Relaxed structures: EuOs4Sb12

One point defect at a time was put into EuOs4Sb12: Sb vacancy; Os-on-Sb antisite; Os vacancy. The perfect cell has 34 atoms. Its lattice was held, and the atoms relaxed.

EuOs4Sb12 (Im-3), spin-polarized, relaxed in PBE:
{"group": "Im-3", "cell": {"a": 9.433}, "sites": [["Eu", "2a", 0, 0, 0], ["Os", "8c", 0.25, 0.25, 0.25], ["Sb", "24g", 0, 0.1571, 0.34]]}

A neutral Sb vacancy in EuOs4Sb12 (Im-3), 34-atom cell, spin-polarized, relaxed in PBE:
33
Lattice="0 -9.4329 0 0 0 9.4329 -9.4329 0 0" pbc="T T T"
Eu -0.268 -9.405 0
Sb -1.698 -6.184 0
Sb -1.461 -3.197 0
Sb -7.984 -2.933 0
Sb -6.235 -9.431 1.488
Sb -4.692 -3.245 1.507
Sb -3.233 -0.015 1.486
Sb -4.742 -6.183 1.571
Os -2.305 -7.081 2.325
Os -7.064 -2.39 2.335
Os -2.345 -2.367 2.361
Os -7.016 -7.117 2.482
Sb -9.393 -7.996 3.206
Sb -7.924 -4.747 3.223
Sb -1.493 -4.718 3.246
Sb -9.421 -1.507 3.216
Sb -6.128 -7.97 4.716
Sb -3.18 -7.913 4.716
Eu -4.709 -4.616 4.716
Sb -6.183 -1.542 4.716
Sb -3.219 -1.497 4.716
Sb -9.393 -7.996 6.226
Sb -7.924 -4.747 6.21
Sb -1.493 -4.718 6.186
Sb -9.421 -1.507 6.217
Os -7.016 -7.117 6.951
Os -2.305 -7.081 7.108
Os -7.064 -2.39 7.098
Os -2.345 -2.367 7.072
Sb -6.235 -9.431 7.945
Sb -4.742 -6.183 7.862
Sb -4.692 -3.245 7.926
Sb -3.233 -0.015 7.947

A neutral Os-on-Sb antisite in EuOs4Sb12 (Im-3), 34-atom cell, spin-polarized, relaxed in PBE:
34
Lattice="0 -9.4329 0 0 0 9.4329 -9.4329 0 0" pbc="T T T"
Sb -1.341 -6.379 0
Os -8.097 -6.121 0
Sb -7.919 -3.344 0
Sb -1.441 -3.108 0
Eu -9.205 -0.128 0
Sb -4.71 -6.183 1.495
Sb -4.71 -3.234 1.508
Sb -6.183 -0.02 1.491
Sb -3.182 -0.009 1.473
Os -7.227 -7.028 2.015
Os -2.376 -7.079 2.357
Os -7.064 -2.367 2.368
Os -2.346 -2.383 2.361
Sb -0.027 -7.989 3.193
Sb -7.95 -4.725 3.2
Sb -1.511 -4.738 3.249
Sb -9.424 -1.495 3.212
Sb -3.32 -7.879 4.716
Sb -6.286 -7.832 4.716
Eu -4.61 -4.549 4.716
Sb -6.205 -1.476 4.716
Sb -3.231 -1.46 4.716
Sb -0.027 -7.989 6.24
Sb -7.95 -4.725 6.233
Sb -1.511 -4.738 6.184
Sb -9.424 -1.495 6.221
Os -2.376 -7.079 7.075
Os -7.064 -2.367 7.065
Os -2.346 -2.383 7.072
Os -7.227 -7.028 7.418
Sb -4.71 -6.183 7.938
Sb -4.71 -3.234 7.925
Sb -6.183 -0.02 7.942
Sb -3.182 -0.009 7.96

A neutral Os vacancy in EuOs4Sb12 (Im-3), 34-atom cell, spin-polarized, relaxed in PBE:
{"group": "R-3", "cell": {"a": 13.34, "c": 16.338}, "sites": [["Eu", "6c", 0, 0, 0.2475], ["Os", "3a", 0, 0, 0], ["Os", "9d", 0, 0.5, 0.5], ["Os", "9e", 0, 0.5, 0], ["Sb", "18f", 0.0083, 0.1746, 0.5818], ["Sb", "18f", 0.009, 0.1747, 0.0843], ["Sb", "18f", 0.0535, 0.6057, 0.3559], ["Sb", "18f", 0.0562, 0.6065, 0.8562]]}
